Trigonal Cd5Zn3Se4Te4 from first principles

The starting structure is that of CdTe (F-43m), with 1/2 of the Te replaced by Se and 3/8 of the Cd replaced by Zn in one ordered arrangement.

Method
The DFT code relaxed the cell in PBEsol, with the DFT code's soft PAW datasets, plane waves to 420 eV, Gaussian smearing of 0.1 eV. That geometry also served for the hybrid HSE06. A copy was also relaxed with the machine-learned potential MACE-MPA-0.

Computing times, on virtual CPUs of a shared AMD EPYC server
Method | k-points | One run
PBEsol | 8×8×8 | 4.5 min on 2 CPUs
r2SCAN | 8×8×8 | 2.2 min on 4 CPUs
HSEsol | 4×4×4 | 91 s on 8 CPUs
HSE06 | 4×4×4 | 98 s on 8 CPUs
MACE-MPA-0 | n/a | under 1 s on 1 CPU
One run is the wall time to compute the 16-atom cell from scratch, at fixed geometry with those k-points, plus any analysis of its bands, orbitals and charges, which differs between methods.

Spin-orbit coupling is left out of the properties listed below, though the crystal holds Te.

Properties
Property | Method and value
Band gap (eV) | PBEsol gives 0.00, HSE06 gives 0.87
Formation energy (eV/atom) | PBEsol gives −0.450, MACE-MPA-0 gives −0.534
Volume per atom (Å³) | PBEsol gives 28.77, MACE-MPA-0 gives 30.93
Bulk modulus (GPa) | MACE-MPA-0 gives 41

It has no band gap in PBEsol.

Stability
At 0 K, MACE-MPA-0 finds no imaginary vibration in a supercell of 64 atoms.

Structure
The crystal is trigonal (R3m). Its primitive cell in POSCAR format:
Cd5Zn3Se4Te4
1.0
-4.3204 0 0
2.1602 -3.7416 0
2.1602 1.2472 28.4793
Zn Se Cd Te
3 4 5 4
Direct
0.7464 0.3732 0.1195
0.4945 0.7473 0.2418
0.7513 0.8757 0.627
0.0646 0.0323 0.0968
0.0696 0.5348 0.6045
0.8084 0.9042 0.7125
0.3157 0.6578 0.9735
0.0028 0.0014 0.0042
0.2495 0.1248 0.3743
0.0083 0.5042 0.5125
0.4954 0.2477 0.7431
0.2545 0.6273 0.8818
0.8079 0.404 0.2119
0.5558 0.7779 0.3337
0.3144 0.1572 0.4717
0.5608 0.2804 0.8412